Relaxed structures: CoAl

In CoAl, every Al atom was replaced by Si, Ti or Fe. Each began in the structure of CoAl, and the atoms and the lattice relaxed within its symmetry.

CoTi (Pm-3m), held on the lattice of CoAl, spin-polarized, relaxed in PBEsol (GPAW):
{"group": "Pm-3m", "cell": {"a": 2.83}, "sites": [["Co", "1b", 0.5, 0.5, 0.5], ["Ti", "1a", 0, 0, 0]]}
